Relaxed structures: TiGe3O8

In TiGe3O8, one Ge atom in 9 (site 2 of 3) was replaced by Al, Ga or Sb. All runs used one cell of 36 atoms, in which the atoms and the lattice relaxed.

Al substituting for Ge (site 2 of 3) in TiGe3O8 (Pmmm), 1 in 9, relaxed in r2SCAN:
{"group": "Pmmm", "cell": {"a": 6.298, "b": 6.346, "c": 8.643}, "sites": [["Al", "1e", 0, 0.5, 0], ["Ge", "1c", 0, 0, 0.5], ["Ge", "1h", 0.5, 0.5, 0.5], ["Ge", "2q", 0, 0, 0.164], ["Ge", "2r", 0, 0.5, 0.3307], ["Ge", "2t", 0.5, 0.5, 0.1674], ["O", "2j", 0.2987, 0, 0.5], ["O", "2l", 0.1928, 0.5, 0.5], ["O", "2m", 0, 0.1947, 0], ["O", "2o", 0.5, 0.3096, 0], ["O", "4u", 0, 0.1935, 0.3328], ["O", "4v", 0.5, 0.3091, 0.3345], ["O", "4w", 0.2995, 0, 0.1668], ["O", "4x", 0.1956, 0.5, 0.1676], ["Ti", "1b", 0.5, 0, 0], ["Ti", "2s", 0.5, 0, 0.3333]]}

Al substituting for Ge (site 2 of 3) in TiGe3O8 (Pmmm), 1 in 9, relaxed in PBEsol:
{"group": "Pmmm", "cell": {"a": 6.317, "b": 6.361, "c": 8.659}, "sites": [["Al", "1e", 0, 0.5, 0], ["Ge", "1c", 0, 0, 0.5], ["Ge", "1h", 0.5, 0.5, 0.5], ["Ge", "2q", 0, 0, 0.1639], ["Ge", "2r", 0, 0.5, 0.3306], ["Ge", "2t", 0.5, 0.5, 0.1674], ["O", "2j", 0.2999, 0, 0.5], ["O", "2l", 0.1927, 0.5, 0.5], ["O", "2m", 0, 0.195, 0], ["O", "2o", 0.5, 0.3088, 0], ["O", "4u", 0, 0.1933, 0.3327], ["O", "4v", 0.5, 0.3084, 0.3345], ["O", "4w", 0.3007, 0, 0.1667], ["O", "4x", 0.1952, 0.5, 0.1671], ["Ti", "1b", 0.5, 0, 0], ["Ti", "2s", 0.5, 0, 0.3333]]}

Al substituting for Ge (site 2 of 3) in TiGe3O8 (Pmmm), 1 in 9, relaxed in r2SCAN+rVV10:
{"group": "Pmmm", "cell": {"a": 6.283, "b": 6.33, "c": 8.639}, "sites": [["Al", "1e", 0, 0.5, 0], ["Ge", "1c", 0, 0, 0.5], ["Ge", "1h", 0.5, 0.5, 0.5], ["Ge", "2q", 0, 0, 0.164], ["Ge", "2r", 0, 0.5, 0.3307], ["Ge", "2t", 0.5, 0.5, 0.1674], ["O", "2j", 0.2985, 0, 0.5], ["O", "2l", 0.1931, 0.5, 0.5], ["O", "2m", 0, 0.1951, 0], ["O", "2o", 0.5, 0.3093, 0], ["O", "4u", 0, 0.1938, 0.3328], ["O", "4v", 0.5, 0.3088, 0.3345], ["O", "4w", 0.2994, 0, 0.1668], ["O", "4x", 0.1958, 0.5, 0.1675], ["Ti", "1b", 0.5, 0, 0], ["Ti", "2s", 0.5, 0, 0.3333]]}

Al substituting for Ge (site 2 of 3) in TiGe3O8 (Pmmm), 1 in 9, relaxed in HSE06:
{"group": "Pmmm", "cell": {"a": 6.288, "b": 6.334, "c": 8.624}, "sites": [["Al", "1e", 0, 0.5, 0], ["Ge", "1c", 0, 0, 0.5], ["Ge", "1h", 0.5, 0.5, 0.5], ["Ge", "2q", 0, 0, 0.164], ["Ge", "2r", 0, 0.5, 0.3308], ["Ge", "2t", 0.5, 0.5, 0.1674], ["O", "2j", 0.2997, 0, 0.5], ["O", "2l", 0.1926, 0.5, 0.5], ["O", "2m", 0, 0.194, 0], ["O", "2o", 0.5, 0.3097, 0], ["O", "4u", 0, 0.193, 0.3328], ["O", "4v", 0.5, 0.3092, 0.3345], ["O", "4w", 0.3006, 0, 0.1668], ["O", "4x", 0.1956, 0.5, 0.1679], ["Ti", "1b", 0.5, 0, 0], ["Ti", "2s", 0.5, 0, 0.3333]]}

Ga substituting for Ge (site 2 of 3) in TiGe3O8 (Pmmm), 1 in 9, relaxed in r2SCAN:
{"group": "Pmmm", "cell": {"a": 6.312, "b": 6.367, "c": 8.674}, "sites": [["Ga", "1e", 0, 0.5, 0], ["Ge", "1c", 0, 0, 0.5], ["Ge", "1h", 0.5, 0.5, 0.5], ["Ge", "2q", 0, 0, 0.1648], ["Ge", "2r", 0, 0.5, 0.3325], ["Ge", "2t", 0.5, 0.5, 0.1684], ["O", "2j", 0.2987, 0, 0.5], ["O", "2l", 0.1925, 0.5, 0.5], ["O", "2m", 0, 0.1903, 0], ["O", "2o", 0.5, 0.3104, 0], ["O", "4u", 0, 0.193, 0.3331], ["O", "4v", 0.5, 0.3088, 0.3356], ["O", "4w", 0.3001, 0, 0.167], ["O", "4x", 0.1988, 0.5, 0.1734], ["Ti", "1b", 0.5, 0, 0], ["Ti", "2s", 0.5, 0, 0.3336]]}

Ga substituting for Ge (site 2 of 3) in TiGe3O8 (Pmmm), 1 in 9, relaxed in PBEsol:
{"group": "Pmmm", "cell": {"a": 6.332, "b": 6.382, "c": 8.689}, "sites": [["Ga", "1e", 0, 0.5, 0], ["Ge", "1c", 0, 0, 0.5], ["Ge", "1h", 0.5, 0.5, 0.5], ["Ge", "2q", 0, 0, 0.1648], ["Ge", "2r", 0, 0.5, 0.3324], ["Ge", "2t", 0.5, 0.5, 0.1684], ["O", "2j", 0.3, 0, 0.5], ["O", "2l", 0.1924, 0.5, 0.5], ["O", "2m", 0, 0.1905, 0], ["O", "2o", 0.5, 0.3097, 0], ["O", "4u", 0, 0.1929, 0.3331], ["O", "4v", 0.5, 0.308, 0.3355], ["O", "4w", 0.3014, 0, 0.167], ["O", "4x", 0.1984, 0.5, 0.1729], ["Ti", "1b", 0.5, 0, 0], ["Ti", "2s", 0.5, 0, 0.3335]]}

Ga substituting for Ge (site 2 of 3) in TiGe3O8 (Pmmm), 1 in 9, relaxed in r2SCAN+rVV10:
{"group": "Pmmm", "cell": {"a": 6.297, "b": 6.35, "c": 8.669}, "sites": [["Ga", "1e", 0, 0.5, 0], ["Ge", "1c", 0, 0, 0.5], ["Ge", "1h", 0.5, 0.5, 0.5], ["Ge", "2q", 0, 0, 0.1648], ["Ge", "2r", 0, 0.5, 0.3325], ["Ge", "2t", 0.5, 0.5, 0.1684], ["O", "2j", 0.2986, 0, 0.5], ["O", "2l", 0.1928, 0.5, 0.5], ["O", "2m", 0, 0.1907, 0], ["O", "2o", 0.5, 0.3101, 0], ["O", "4u", 0, 0.1933, 0.3331], ["O", "4v", 0.5, 0.3085, 0.3356], ["O", "4w", 0.3, 0, 0.167], ["O", "4x", 0.199, 0.5, 0.1733], ["Ti", "1b", 0.5, 0, 0], ["Ti", "2s", 0.5, 0, 0.3336]]}

Ga substituting for Ge (site 2 of 3) in TiGe3O8 (Pmmm), 1 in 9, relaxed in HSE06:
{"group": "Pmmm", "cell": {"a": 6.302, "b": 6.356, "c": 8.655}, "sites": [["Ga", "1e", 0, 0.5, 0], ["Ge", "1c", 0, 0, 0.5], ["Ge", "1h", 0.5, 0.5, 0.5], ["Ge", "2q", 0, 0, 0.1647], ["Ge", "2r", 0, 0.5, 0.3325], ["Ge", "2t", 0.5, 0.5, 0.1684], ["O", "2j", 0.2997, 0, 0.5], ["O", "2l", 0.1922, 0.5, 0.5], ["O", "2m", 0, 0.1896, 0], ["O", "2o", 0.5, 0.3105, 0], ["O", "4u", 0, 0.1925, 0.3332], ["O", "4v", 0.5, 0.3089, 0.3357], ["O", "4w", 0.3013, 0, 0.1671], ["O", "4x", 0.1989, 0.5, 0.1738], ["Ti", "1b", 0.5, 0, 0], ["Ti", "2s", 0.5, 0, 0.3334]]}

Sb substituting for Ge (site 2 of 3) in TiGe3O8 (Pmmm), 1 in 9, spin-polarized, relaxed in r2SCAN:
{"group": "Pmmm", "cell": {"a": 6.363, "b": 6.379, "c": 8.716}, "sites": [["Ge", "1c", 0, 0, 0.5], ["Ge", "1h", 0.5, 0.5, 0.5], ["Ge", "2q", 0, 0, 0.1718], ["Ge", "2r", 0, 0.5, 0.3399], ["Ge", "2t", 0.5, 0.5, 0.1691], ["O", "2j", 0.2953, 0, 0.5], ["O", "2l", 0.1935, 0.5, 0.5], ["O", "2m", 0, 0.1905, 0], ["O", "2o", 0.5, 0.3138, 0], ["O", "4u", 0, 0.1968, 0.3343], ["O", "4v", 0.5, 0.3117, 0.334], ["O", "4w", 0.2944, 0, 0.1664], ["O", "4x", 0.1964, 0.5, 0.1744], ["Sb", "1e", 0, 0.5, 0], ["Ti", "1b", 0.5, 0, 0], ["Ti", "2s", 0.5, 0, 0.3341]]}

Sb substituting for Ge (site 2 of 3) in TiGe3O8 (Pmmm), 1 in 9, spin-polarized, relaxed in PBEsol:
{"group": "Pmmm", "cell": {"a": 6.383, "b": 6.395, "c": 8.745}, "sites": [["Ge", "1c", 0, 0, 0.5], ["Ge", "1h", 0.5, 0.5, 0.5], ["Ge", "2q", 0, 0, 0.172], ["Ge", "2r", 0, 0.5, 0.3399], ["Ge", "2t", 0.5, 0.5, 0.1691], ["O", "2j", 0.2976, 0, 0.5], ["O", "2l", 0.1936, 0.5, 0.5], ["O", "2m", 0, 0.1896, 0], ["O", "2o", 0.5, 0.3128, 0], ["O", "4u", 0, 0.1963, 0.3345], ["O", "4v", 0.5, 0.3106, 0.3342], ["O", "4w", 0.2967, 0, 0.1664], ["O", "4x", 0.1967, 0.5, 0.175], ["Sb", "1e", 0, 0.5, 0], ["Ti", "1b", 0.5, 0, 0], ["Ti", "2s", 0.5, 0, 0.3339]]}

Sb substituting for Ge (site 2 of 3) in TiGe3O8 (Pmmm), 1 in 9, spin-polarized, relaxed in r2SCAN+rVV10:
{"group": "Pmmm", "cell": {"a": 6.346, "b": 6.362, "c": 8.712}, "sites": [["Ge", "1c", 0, 0, 0.5], ["Ge", "1h", 0.5, 0.5, 0.5], ["Ge", "2q", 0, 0, 0.1719], ["Ge", "2r", 0, 0.5, 0.3399], ["Ge", "2t", 0.5, 0.5, 0.1691], ["O", "2j", 0.2951, 0, 0.5], ["O", "2l", 0.1939, 0.5, 0.5], ["O", "2m", 0, 0.1906, 0], ["O", "2o", 0.5, 0.3135, 0], ["O", "4u", 0, 0.1971, 0.3343], ["O", "4v", 0.5, 0.3114, 0.334], ["O", "4w", 0.2943, 0, 0.1664], ["O", "4x", 0.1967, 0.5, 0.1744], ["Sb", "1e", 0, 0.5, 0], ["Ti", "1b", 0.5, 0, 0], ["Ti", "2s", 0.5, 0, 0.3341]]}
